Relaxed structures from a DFT study of Ge on As's site in BAs (F-43m)

They can include metastable forms and reference structures, such as a clean host or a free molecule. Learned potentials proposed many of the starting structures, and made any amorphous part.

A periodic cell (As26B27Ge, charge -1), relaxed in r2SCAN:
54
Lattice="-7.1767 0 7.1767 0 7.1767 7.1767 -7.1767 7.1767 0" pbc="T T T"
B -4.782 2.394 2.394
B -7.176 4.791 2.397
B -9.562 7.176 2.397
B -7.172 9.568 2.396
As -3.583 3.593 3.584
As -5.966 5.989 3.578
As -8.365 8.386 3.579
B -7.173 2.393 4.796
B -9.566 4.786 4.791
B -4.794 4.787 4.783
B -11.959 7.179 4.796
B -7.176 7.176 4.782
B -9.565 9.56 4.784
As -5.964 3.584 5.983
As -8.369 5.983 5.982
As -3.584 5.981 5.97
As -10.767 8.388 5.982
As -5.978 8.374 5.972
As -8.371 10.768 5.971
B -9.559 2.394 7.179
B -11.959 4.795 7.179
B -7.173 4.777 7.18
B -9.573 7.179 7.18
B -4.781 7.177 7.177
B -11.953 9.574 7.178
B -7.174 9.571 7.178
B -9.566 11.962 7.186
B -7.178 14.35 7.178
As -8.362 3.581 8.383
As -10.77 5.991 8.383
As -5.976 5.978 8.369
Ge -13.155 8.374 8.362
As -8.373 8.375 8.369
As -3.582 8.374 8.369
As -10.764 10.764 8.358
As -5.979 10.771 8.368
As -8.368 13.161 8.358
B -9.566 4.786 9.556
B -11.96 7.18 9.572
B -7.174 7.178 9.571
B -9.57 9.573 9.574
B -11.956 11.957 9.574
As -8.373 5.979 10.76
As -10.768 8.363 10.755
As -5.978 8.374 10.765
As -13.166 10.761 10.755
As -8.368 10.765 10.764
As -10.764 13.16 10.764
B -9.567 7.189 11.959
B -11.956 9.573 11.959
B -14.34 11.961 11.96
As -8.365 8.361 13.159
As -10.764 10.767 13.158
As -13.169 13.164 13.158

A periodic cell (As26B27Ge, charge +1), relaxed in r2SCAN:
54
Lattice="-7.1767 0 7.1767 0 7.1767 7.1767 -7.1767 7.1767 0" pbc="T T T"
B -2.386 0.005 2.386
B -4.781 2.395 2.385
B -7.17 4.789 2.386
As -3.582 3.593 3.596
As -5.968 5.988 3.596
As -8.365 8.383 3.597
B -2.385 2.39 4.77
B -4.787 4.788 4.77
B -7.173 7.178 4.775
As -5.972 3.588 5.991
As -8.37 5.982 5.99
As -3.587 5.983 5.989
As -10.764 8.379 5.991
As -5.977 8.374 5.988
As -8.369 10.765 5.99
B -4.776 2.399 7.136
B -9.563 2.395 7.169
B -11.957 4.791 7.169
B -7.174 4.782 7.17
B -2.39 4.786 7.164
B -9.57 7.177 7.17
B -4.782 7.179 7.173
B -7.173 9.569 7.173
As -8.365 3.585 8.391
As -10.766 5.987 8.391
As -5.98 5.979 8.38
Ge -13.155 8.374 8.401
As -8.372 8.372 8.38
As -3.583 8.376 8.38
As -10.772 10.757 8.388
As -5.975 10.769 8.378
As -8.36 13.169 8.388
B -9.566 4.786 9.545
B -7.176 2.398 9.557
B -4.785 4.782 9.563
B -11.956 7.174 9.556
B -7.175 7.178 9.562
B -9.569 9.567 9.563
As -8.373 5.979 10.772
As -10.767 8.366 10.773
As -5.977 8.375 10.772
As -13.165 10.761 10.773
As -8.37 10.768 10.773
As -10.762 13.158 10.772
B -7.17 4.783 11.947
B -9.57 7.182 11.946
B -4.781 7.178 11.951
B -11.959 9.57 11.951
B -7.175 9.57 11.951
B -9.566 11.963 11.955
As -8.368 8.37 13.167
As -10.763 10.767 13.167
As -13.16 13.161 13.167
B -7.179 7.173 14.312

A periodic cell (As63B64Ge, charge +1), relaxed in r2SCAN:
128
Lattice="-9.5689 0 9.5689 0 9.5689 9.5689 -9.5689 9.5689 0" pbc="T T T"
B -2.386 0.005 2.387
B -4.783 2.395 2.389
B -7.176 4.787 2.39
B -9.566 7.185 2.389
As -3.587 3.584 3.584
As -5.98 5.975 3.586
As -8.361 8.367 3.584
As -10.756 10.762 3.578
B -4.784 0.005 4.782
B -7.178 2.394 4.783
B -2.391 2.398 4.782
B -9.568 4.788 4.783
B -4.786 4.787 4.783
B -11.96 7.181 4.781
B -7.179 7.178 4.784
B -9.566 9.573 4.776
As -5.984 3.582 5.98
As -8.373 5.979 5.979
As -3.589 5.974 5.976
As -10.763 8.37 5.975
As -5.979 8.368 5.978
As -13.156 10.757 5.979
As -8.372 10.759 5.974
As -10.764 13.151 5.978
B -7.179 0.004 7.18
B -9.569 2.396 7.179
B -4.785 2.396 7.175
B -11.961 4.788 7.175
B -7.181 4.795 7.171
B -2.393 4.789 7.176
B -14.353 7.181 7.174
B -9.57 7.181 7.174
B -4.783 7.183 7.176
B -11.96 9.571 7.175
B -7.176 9.572 7.173
B -9.568 11.962 7.173
As -8.366 3.582 8.375
As -10.766 5.976 8.372
As -5.983 5.976 8.371
As -13.16 8.369 8.372
As -8.374 8.37 8.37
As -3.586 8.37 8.371
As -15.558 10.761 8.38
As -10.765 10.761 8.37
As -5.98 10.761 8.369
As -13.159 13.15 8.373
As -8.372 13.152 8.369
As -10.764 15.544 8.37
B -11.956 2.397 9.567
B -7.173 2.416 9.562
B -14.352 4.789 9.566
B -9.57 4.789 9.566
B -4.781 4.795 9.571
B -16.745 7.185 9.568
B -11.962 7.181 9.567
B -7.178 7.183 9.567
B -2.393 7.178 9.571
B -14.359 9.572 9.57
B -9.57 9.572 9.568
B -4.783 9.573 9.567
B -11.962 11.962 9.568
B -7.174 11.964 9.567
B -9.567 14.355 9.567
As -10.762 3.582 10.771
As -13.156 5.977 10.763
As -8.374 5.974 10.762
As -15.55 8.367 10.774
As -10.767 8.369 10.764
As -5.981 8.37 10.762
Ge -17.942 10.748 10.764
As -13.161 10.759 10.763
As -8.372 10.762 10.762
As -3.584 10.761 10.761
As -15.554 13.149 10.756
As -10.765 13.152 10.763
As -5.979 13.154 10.763
As -13.158 15.545 10.765
As -8.372 15.545 10.762
As -10.762 17.935 10.754
B -9.572 2.417 11.962
B -11.965 4.795 11.956
B -7.178 4.788 11.959
B -14.352 7.178 11.956
B -9.569 7.181 11.96
B -4.784 7.182 11.961
B -16.741 9.572 11.962
B -11.963 9.572 11.96
B -7.176 9.573 11.96
B -14.358 11.963 11.959
B -9.568 11.963 11.96
B -11.96 14.356 11.96
As -10.766 5.976 13.155
As -13.16 8.369 13.156
As -8.373 8.37 13.155
As -15.553 10.75 13.152
As -10.766 10.761 13.155
As -5.98 10.763 13.154
As -17.95 13.15 13.153
As -13.16 13.151 13.153
As -8.372 13.154 13.155
As -15.551 15.543 13.154
As -10.763 15.546 13.154
As -13.155 17.939 13.154
B -16.746 11.964 14.346
B -9.566 4.795 14.355
B -11.961 7.184 14.352
B -7.176 7.181 14.352
B -14.352 9.58 14.354
B -9.568 9.573 14.352
B -11.961 11.966 14.352
B -14.354 14.356 14.351
As -10.765 8.37 15.549
As -13.158 10.761 15.547
As -15.552 13.15 15.544
As -10.764 13.153 15.549
As -17.94 15.544 15.547
As -13.157 15.544 15.545
As -15.55 17.938 15.549
As -8.374 10.761 15.551
B -9.564 7.178 16.742
B -11.962 9.581 16.741
B -14.352 11.967 16.744
B -16.743 14.357 16.744
As -10.762 10.751 17.943
As -13.154 13.153 17.942
As -15.55 15.547 17.94
As -17.951 17.935 17.942
B -9.572 9.572 19.131

A periodic cell (As63B64Ge, charge -1), relaxed in r2SCAN:
128
Lattice="-9.5689 0 9.5689 0 9.5689 9.5689 -9.5689 9.5689 0" pbc="T T T"
B -4.785 4.785 -0.001
B -4.783 2.392 2.393
B -0.002 2.395 2.394
B -7.176 4.787 2.393
B -9.567 7.184 2.391
B -11.954 9.571 2.391
B -7.174 9.567 2.396
As -3.584 3.588 3.59
As -5.979 5.983 3.59
As -8.362 8.379 3.585
As -10.758 10.775 3.584
B -7.176 2.393 4.786
B -9.571 4.785 4.785
B -4.785 4.782 4.784
B -11.961 7.178 4.784
B -7.185 7.176 4.785
B -2.392 7.176 4.784
B -14.353 9.566 4.786
B -9.568 9.57 4.78
B -11.961 11.952 4.785
As -5.979 3.588 5.985
As -8.372 5.98 5.981
As -3.589 5.979 5.982
As -10.763 8.375 5.979
As -5.979 8.371 5.976
As -13.157 10.766 5.98
As -8.373 10.765 5.979
As -10.766 13.158 5.976
B -9.568 2.392 7.184
B -11.961 4.785 7.178
B -7.185 4.786 7.175
B -14.354 7.178 7.178
B -9.571 7.176 7.177
B -4.786 7.177 7.179
B -16.747 9.571 7.185
B -11.962 9.568 7.177
B -7.175 9.568 7.175
B -14.352 11.952 7.177
B -9.57 11.962 7.175
B -11.96 14.351 7.179
As -8.362 3.584 8.379
As -10.763 5.977 8.376
As -5.979 5.975 8.373
As -13.161 8.376 8.376
As -8.371 8.372 8.372
As -3.584 8.371 8.372
As -15.555 10.777 8.38
As -10.766 10.766 8.373
As -5.979 10.764 8.372
As -13.163 13.159 8.373
As -8.373 13.158 8.373
As -10.767 15.554 8.371
B -11.955 2.392 9.571
B -7.177 2.394 9.568
B -9.568 4.779 9.57
B -16.747 7.184 9.572
B -11.962 7.177 9.568
B -7.175 7.175 9.568
B -14.36 9.571 9.571
B -9.57 9.568 9.569
B -4.783 9.567 9.568
B -0.003 9.568 9.565
B -11.964 11.963 9.569
B -7.177 11.961 9.568
B -14.354 14.353 9.582
B -9.571 14.356 9.568
B -11.962 16.745 9.579
As -10.759 3.584 10.776
As -13.157 5.98 10.765
As -8.372 5.978 10.765
As -15.553 8.378 10.777
As -10.766 8.372 10.767
As -5.979 8.371 10.765
Ge -17.943 10.762 10.766
As -13.161 10.766 10.766
As -8.373 10.765 10.766
As -3.586 10.764 10.764
As -15.557 13.149 10.757
As -10.766 13.158 10.765
As -5.981 13.157 10.766
As -13.157 15.55 10.765
As -8.374 15.551 10.765
As -10.759 17.947 10.754
B -11.962 4.786 11.954
B -14.352 7.175 11.953
B -9.57 7.175 11.963
B -11.964 9.569 11.962
B -7.177 9.568 11.962
B -14.359 11.961 11.962
B -9.57 11.962 11.962
B -16.746 14.348 11.962
B -11.961 14.355 11.964
B -14.352 16.745 11.965
As -10.765 5.976 13.159
As -13.161 8.371 13.159
As -8.373 8.372 13.159
As -15.555 10.755 13.153
As -10.766 10.764 13.159
As -5.98 10.765 13.158
As -17.95 13.15 13.152
As -13.159 13.155 13.156
As -8.373 13.158 13.158
As -15.551 15.546 13.156
As -10.761 15.555 13.154
As -13.152 17.946 13.154
B -16.745 11.961 14.349
B -14.352 9.578 14.355
B -9.57 9.568 14.357
B -11.961 11.964 14.355
B -19.127 14.354 14.354
B -14.353 14.354 14.354
B -16.743 16.746 14.355
As -13.157 10.765 15.55
As -15.551 13.155 15.548
As -17.941 15.549 15.55
As -13.157 15.551 15.55
As -10.767 8.37 15.554
As -8.373 10.765 15.553
As -10.762 13.155 15.554
As -15.552 17.945 15.555
B -11.963 9.577 16.744
B -14.352 11.964 16.746
B -16.743 14.355 16.747
B -19.129 16.744 16.744
As -10.762 10.755 17.945
As -13.153 13.155 17.945
As -15.552 15.554 17.946
As -17.953 17.945 17.947

A periodic cell (As26B27Ge, charge +1), relaxed in HSE06:
54
Lattice="-7.1767 0 7.1767 0 7.1767 7.1767 -7.1767 7.1767 0" pbc="T T T"
B -2.386 0.005 2.386
B -4.781 2.395 2.385
B -7.17 4.789 2.386
As -3.582 3.593 3.596
As -5.968 5.988 3.596
As -8.365 8.383 3.597
B -2.385 2.39 4.77
B -4.787 4.788 4.77
B -7.173 7.178 4.775
As -5.972 3.588 5.991
As -8.37 5.982 5.99
As -3.587 5.983 5.989
As -10.764 8.379 5.991
As -5.977 8.374 5.988
As -8.369 10.765 5.99
B -4.776 2.399 7.136
B -9.563 2.395 7.169
B -11.957 4.791 7.169
B -7.174 4.782 7.17
B -2.39 4.786 7.164
B -9.57 7.177 7.17
B -4.782 7.179 7.173
B -7.173 9.569 7.173
As -8.365 3.585 8.391
As -10.766 5.987 8.391
As -5.98 5.979 8.38
Ge -13.155 8.374 8.401
As -8.372 8.372 8.38
As -3.583 8.376 8.38
As -10.772 10.757 8.388
As -5.975 10.769 8.378
As -8.36 13.169 8.388
B -9.566 4.786 9.545
B -7.176 2.398 9.557
B -4.785 4.782 9.563
B -11.956 7.174 9.556
B -7.175 7.178 9.562
B -9.569 9.567 9.563
As -8.373 5.979 10.772
As -10.767 8.366 10.773
As -5.977 8.375 10.772
As -13.165 10.761 10.773
As -8.37 10.768 10.773
As -10.762 13.158 10.772
B -7.17 4.783 11.947
B -9.57 7.182 11.946
B -4.781 7.178 11.951
B -11.959 9.57 11.951
B -7.175 9.57 11.951
B -9.566 11.963 11.955
As -8.368 8.37 13.167
As -10.763 10.767 13.167
As -13.16 13.161 13.167
B -7.179 7.173 14.312

A periodic cell (As26B27Ge, charge -1), relaxed in HSE06:
54
Lattice="-7.1767 0 7.1767 0 7.1767 7.1767 -7.1767 7.1767 0" pbc="T T T"
B -4.782 2.394 2.394
B -7.176 4.791 2.397
B -9.562 7.176 2.397
B -7.172 9.568 2.396
As -3.583 3.593 3.584
As -5.966 5.989 3.578
As -8.365 8.386 3.579
B -7.173 2.393 4.796
B -9.566 4.786 4.791
B -4.794 4.787 4.783
B -11.959 7.179 4.796
B -7.176 7.176 4.782
B -9.565 9.56 4.784
As -5.964 3.584 5.983
As -8.369 5.983 5.982
As -3.584 5.981 5.97
As -10.767 8.388 5.982
As -5.978 8.374 5.972
As -8.371 10.768 5.971
B -9.559 2.394 7.179
B -11.959 4.795 7.179
B -7.173 4.777 7.18
B -9.573 7.179 7.18
B -4.781 7.177 7.177
B -11.953 9.574 7.178
B -7.174 9.571 7.178
B -9.566 11.962 7.186
B -7.178 14.35 7.178
As -8.362 3.581 8.383
As -10.77 5.991 8.383
As -5.976 5.978 8.369
Ge -13.155 8.374 8.362
As -8.373 8.375 8.369
As -3.582 8.374 8.369
As -10.764 10.764 8.358
As -5.979 10.771 8.368
As -8.368 13.161 8.358
B -9.566 4.786 9.556
B -11.96 7.18 9.572
B -7.174 7.178 9.571
B -9.57 9.573 9.574
B -11.956 11.957 9.574
As -8.373 5.979 10.76
As -10.768 8.363 10.755
As -5.978 8.374 10.765
As -13.166 10.761 10.755
As -8.368 10.765 10.764
As -10.764 13.16 10.764
B -9.567 7.189 11.959
B -11.956 9.573 11.959
B -14.34 11.961 11.96
As -8.365 8.361 13.159
As -10.764 10.767 13.158
As -13.169 13.164 13.158

A periodic cell (As26B27Ge, net moment 1 μB), relaxed in HSE06:
54
Lattice="-7.1767 0 7.1767 0 7.1767 7.1767 -7.1767 7.1767 0" pbc="T T T"
B -2.386 0 2.387
B -7.174 4.788 2.387
As -3.583 3.591 3.585
As -5.969 5.985 3.584
As -8.367 8.381 3.584
B -2.387 2.385 4.773
B -4.79 4.786 4.773
B -7.176 7.175 4.775
As -5.97 3.585 5.982
As -8.371 5.98 5.981
As -3.586 5.98 5.976
As -10.766 8.381 5.981
As -5.979 8.372 5.976
As -8.37 10.765 5.976
B -9.562 2.392 7.17
B -4.779 2.396 7.15
B -11.959 4.79 7.171
B -7.175 4.778 7.17
B -2.391 4.783 7.17
B -9.573 7.176 7.17
B -4.783 7.176 7.171
B -7.175 9.568 7.171
As -8.365 3.582 8.382
As -10.769 5.987 8.382
As -5.979 5.977 8.369
Ge -13.156 8.372 8.379
As -8.373 8.371 8.369
As -3.584 8.372 8.369
As -10.771 10.757 8.369
As -5.978 10.767 8.369
As -8.365 13.163 8.369
B -9.567 4.784 9.547
B -7.177 2.392 9.56
B -4.784 4.779 9.564
B -11.959 7.174 9.56
B -7.175 7.175 9.561
B -9.571 9.567 9.563
B -4.781 9.569 9.562
As -8.373 5.977 10.762
As -10.769 8.362 10.759
As -5.979 8.372 10.763
As -13.167 10.758 10.759
As -8.37 10.764 10.764
As -10.764 13.157 10.763
B -7.166 4.782 11.949
B -9.57 7.183 11.949
B -4.782 7.177 11.957
B -11.959 9.569 11.951
B -7.174 9.568 11.956
B -9.567 11.961 11.957
As -8.367 8.364 13.158
As -10.764 10.764 13.158
As -13.164 13.161 13.159
B -7.18 7.171 14.327

A periodic cell (As26B27Ge, charge +1), relaxed in DD-RSH-CAM:
54
Lattice="-7.1767 0 7.1767 0 7.1767 7.1767 -7.1767 7.1767 0" pbc="T T T"
B -2.386 0.005 2.386
B -4.781 2.395 2.385
B -7.17 4.789 2.386
As -3.582 3.593 3.596
As -5.968 5.988 3.596
As -8.365 8.383 3.597
B -2.385 2.39 4.77
B -4.787 4.788 4.77
B -7.173 7.178 4.775
As -5.972 3.588 5.991
As -8.37 5.982 5.99
As -3.587 5.983 5.989
As -10.764 8.379 5.991
As -5.977 8.374 5.988
As -8.369 10.765 5.99
B -4.776 2.399 7.136
B -9.563 2.395 7.169
B -11.957 4.791 7.169
B -7.174 4.782 7.17
B -2.39 4.786 7.164
B -9.57 7.177 7.17
B -4.782 7.179 7.173
B -7.173 9.569 7.173
As -8.365 3.585 8.391
As -10.766 5.987 8.391
As -5.98 5.979 8.38
Ge -13.155 8.374 8.401
As -8.372 8.372 8.38
As -3.583 8.376 8.38
As -10.772 10.757 8.388
As -5.975 10.769 8.378
As -8.36 13.169 8.388
B -9.566 4.786 9.545
B -7.176 2.398 9.557
B -4.785 4.782 9.563
B -11.956 7.174 9.556
B -7.175 7.178 9.562
B -9.569 9.567 9.563
As -8.373 5.979 10.772
As -10.767 8.366 10.773
As -5.977 8.375 10.772
As -13.165 10.761 10.773
As -8.37 10.768 10.773
As -10.762 13.158 10.772
B -7.17 4.783 11.947
B -9.57 7.182 11.946
B -4.781 7.178 11.951
B -11.959 9.57 11.951
B -7.175 9.57 11.951
B -9.566 11.963 11.955
As -8.368 8.37 13.167
As -10.763 10.767 13.167
As -13.16 13.161 13.167
B -7.179 7.173 14.312

A periodic cell (As26B27Ge, charge -1), relaxed in DD-RSH-CAM:
54
Lattice="-7.1767 0 7.1767 0 7.1767 7.1767 -7.1767 7.1767 0" pbc="T T T"
B -4.782 2.394 2.394
B -7.176 4.791 2.397
B -9.562 7.176 2.397
B -7.172 9.568 2.396
As -3.583 3.593 3.584
As -5.966 5.989 3.578
As -8.365 8.386 3.579
B -7.173 2.393 4.796
B -9.566 4.786 4.791
B -4.794 4.787 4.783
B -11.959 7.179 4.796
B -7.176 7.176 4.782
B -9.565 9.56 4.784
As -5.964 3.584 5.983
As -8.369 5.983 5.982
As -3.584 5.981 5.97
As -10.767 8.388 5.982
As -5.978 8.374 5.972
As -8.371 10.768 5.971
B -9.559 2.394 7.179
B -11.959 4.795 7.179
B -7.173 4.777 7.18
B -9.573 7.179 7.18
B -4.781 7.177 7.177
B -11.953 9.574 7.178
B -7.174 9.571 7.178
B -9.566 11.962 7.186
B -7.178 14.35 7.178
As -8.362 3.581 8.383
As -10.77 5.991 8.383
As -5.976 5.978 8.369
Ge -13.155 8.374 8.362
As -8.373 8.375 8.369
As -3.582 8.374 8.369
As -10.764 10.764 8.358
As -5.979 10.771 8.368
As -8.368 13.161 8.358
B -9.566 4.786 9.556
B -11.96 7.18 9.572
B -7.174 7.178 9.571
B -9.57 9.573 9.574
B -11.956 11.957 9.574
As -8.373 5.979 10.76
As -10.768 8.363 10.755
As -5.978 8.374 10.765
As -13.166 10.761 10.755
As -8.368 10.765 10.764
As -10.764 13.16 10.764
B -9.567 7.189 11.959
B -11.956 9.573 11.959
B -14.34 11.961 11.96
As -8.365 8.361 13.159
As -10.764 10.767 13.158
As -13.169 13.164 13.158

A periodic cell (As26B27Ge, net moment 1 μB), relaxed in DD-RSH-CAM:
54
Lattice="-7.1767 0 7.1767 0 7.1767 7.1767 -7.1767 7.1767 0" pbc="T T T"
B -2.386 0 2.387
B -7.174 4.788 2.387
As -3.583 3.591 3.585
As -5.969 5.985 3.584
As -8.367 8.381 3.584
B -2.387 2.385 4.773
B -4.79 4.786 4.773
B -7.176 7.175 4.775
As -5.97 3.585 5.982
As -8.371 5.98 5.981
As -3.586 5.98 5.976
As -10.766 8.381 5.981
As -5.979 8.372 5.976
As -8.37 10.765 5.976
B -9.562 2.392 7.17
B -4.779 2.396 7.15
B -11.959 4.79 7.171
B -7.175 4.778 7.17
B -2.391 4.783 7.17
B -9.573 7.176 7.17
B -4.783 7.176 7.171
B -7.175 9.568 7.171
As -8.365 3.582 8.382
As -10.769 5.987 8.382
As -5.979 5.977 8.369
Ge -13.156 8.372 8.379
As -8.373 8.371 8.369
As -3.584 8.372 8.369
As -10.771 10.757 8.369
As -5.978 10.767 8.369
As -8.365 13.163 8.369
B -9.567 4.784 9.547
B -7.177 2.392 9.56
B -4.784 4.779 9.564
B -11.959 7.174 9.56
B -7.175 7.175 9.561
B -9.571 9.567 9.563
B -4.781 9.569 9.562
As -8.373 5.977 10.762
As -10.769 8.362 10.759
As -5.979 8.372 10.763
As -13.167 10.758 10.759
As -8.37 10.764 10.764
As -10.764 13.157 10.763
B -7.166 4.782 11.949
B -9.57 7.183 11.949
B -4.782 7.177 11.957
B -11.959 9.569 11.951
B -7.174 9.568 11.956
B -9.567 11.961 11.957
As -8.367 8.364 13.158
As -10.764 10.764 13.158
As -13.164 13.161 13.159
B -7.18 7.171 14.327
